Relaxed structures: Ir4Co

The outermost plane of Ir on both faces of a (0001) film of Ir4Co was replaced by Ru, Rh or Pt. The film has 5 atoms in its cell. They relaxed, at the in-plane lattice that an earlier step gave it.

A (0001) film of Ir4Co, about 11 Å thick ({111} on the underlying cubic axes), spin-polarized, relaxed in PBEsol (our DFT code):
5
Lattice="2.6833 0 0 -1.3416 2.3238 0 0 0 21.5695" pbc="T T F"
Ir 0 0 6.556
Ir 0 1.549 8.747
Co 1.342 0.775 10.785
Ir 0 0 12.823
Ir 0 1.549 15.013

A (0001) film of Ir4Co, about 11 Å thick ({111} on the underlying cubic axes), spin-polarized, relaxed in r2SCAN (VASP):
5
Lattice="2.6833 0 0 -1.3416 2.3238 0 0 0 21.5695" pbc="T T F"
Ir 0 0 6.503
Ir 0 1.549 8.719
Co 1.342 0.775 10.785
Ir 0 0 12.851
Ir 0 1.549 15.066

A (0001) film of Ir4Co, about 11 Å thick ({111} on the underlying cubic axes), with Ru for the outermost Ir, spin-polarized, relaxed in PBEsol (our DFT code):
5
Lattice="2.6833 0 0 -1.3416 2.3238 0 0 0 21.4585" pbc="T T F"
Ru 0 0 6.536
Ir 0 1.549 8.656
Co 1.342 0.775 10.729
Ir 0 0 12.802
Ru 0 1.549 14.922

A (0001) film of Ir4Co, about 11 Å thick ({111} on the underlying cubic axes), with Ru for the outermost Ir, spin-polarized, relaxed in r2SCAN (VASP):
5
Lattice="2.6833 0 0 -1.3416 2.3238 0 0 0 21.4585" pbc="T T F"
Ru 0 0 6.481
Ir 0 1.549 8.626
Co 1.342 0.775 10.729
Ir 0 0 12.833
Ru 0 1.549 14.977

A (0001) film of Ir4Co, about 11 Å thick ({111} on the underlying cubic axes), with Rh for the outermost Ir, spin-polarized, relaxed in PBEsol (our DFT code):
5
Lattice="2.6833 0 0 -1.3416 2.3238 0 0 0 21.4585" pbc="T T F"
Rh 0 0 6.526
Ir 0 1.549 8.702
Co 1.342 0.775 10.729
Ir 0 0 12.757
Rh 0 1.549 14.932

A (0001) film of Ir4Co, about 11 Å thick ({111} on the underlying cubic axes), with Rh for the outermost Ir, spin-polarized, relaxed in r2SCAN (VASP):
5
Lattice="2.6833 0 0 -1.3416 2.3238 0 0 0 21.4585" pbc="T T F"
Rh 0 0 6.471
Ir 0 1.549 8.675
Co 1.342 0.775 10.729
Ir 0 0 12.783
Rh 0 1.549 14.987

A (0001) film of Ir4Co, about 11 Å thick ({111} on the underlying cubic axes), with Pt for the outermost Ir, spin-polarized, relaxed in PBEsol (our DFT code):
5
Lattice="2.6833 0 0 -1.3416 2.3238 0 0 0 21.4585" pbc="T T F"
Pt 0 0 6.422
Ir 0 1.549 8.74
Co 1.342 0.775 10.729
Ir 0 0 12.719
Pt 0 1.549 15.036

A (0001) film of Ir4Co, about 11 Å thick ({111} on the underlying cubic axes), with Pt for the outermost Ir, spin-polarized, relaxed in r2SCAN (VASP):
5
Lattice="2.6833 0 0 -1.3416 2.3238 0 0 0 21.4585" pbc="T T F"
Pt 0 0 6.355
Ir 0 1.549 8.707
Co 1.342 0.775 10.729
Ir 0 0 12.752
Pt 0 1.549 15.103
